Computed properties of RuMo2Si2 (C2/m)

RuMo2Si2 was derived from CoTi2Si2 (C2/m) by replacing Ti by Mo, then replacing Co by Ru.

Method
The geometry is from r2SCAN (VASP, 450 eV cutoff) under symmetry constraints. Values from PBEsol (VASP) and the machine-learned potential PET-OMat-S follow a separate relaxation.

Computing times, on virtual CPUs of a shared Intel Xeon server
Method | k-points | One run
r2SCAN (VASP) | 9×9×4 | 3.2 min on 16 CPUs
PBEsol (VASP) | 9×9×4 | 2.9 min on 2 CPUs
PET-OMat-S | n/a | under 1 s on 1 CPU
One run is the wall time to compute the 10-atom cell from scratch, at fixed geometry with those k-points, plus any analysis of its bands, orbitals and charges, which differs between methods.

The density of states is a broadened average over interpolated bands, and can be 20% or more from the value at the Fermi level itself.

Properties
Formation energy (eV/atom): r2SCAN gives −0.261, PBEsol gives −0.314, PET-OMat-S gives −0.263
Volume per atom (Å³): r2SCAN gives 14.18, PBEsol gives 14.01, PET-OMat-S gives 14.35
Bulk modulus (GPa): PET-OMat-S gives 218
Density of states at E_F (states/eV per atom): r2SCAN gives 0.65, PBEsol gives 0.71

It has no band gap in r2SCAN, and the states at the Fermi level are mainly Mo d.

Stability
At 0 K, PET-OMat-S finds no imaginary vibration in a supercell of 80 atoms.

Structure
data_RuMo2Si2
_symmetry_space_group_name_H-M 'C2/m'
_symmetry_Int_Tables_number 12
_cell_length_a 9.422
_cell_length_b 3.943
_cell_length_c 8.628
_cell_angle_alpha 90
_cell_angle_beta 117.77
_cell_angle_gamma 90
loop_
_atom_site_label
_atom_site_fract_x
_atom_site_fract_y
_atom_site_fract_z
Si1 0.6414 0 0.089
Si2 0.5384 0 0.3859
Mo1 0.0168 0 0.1838
Mo2 0.1733 0 0.5859
Ru1 0.2866 0 0.1338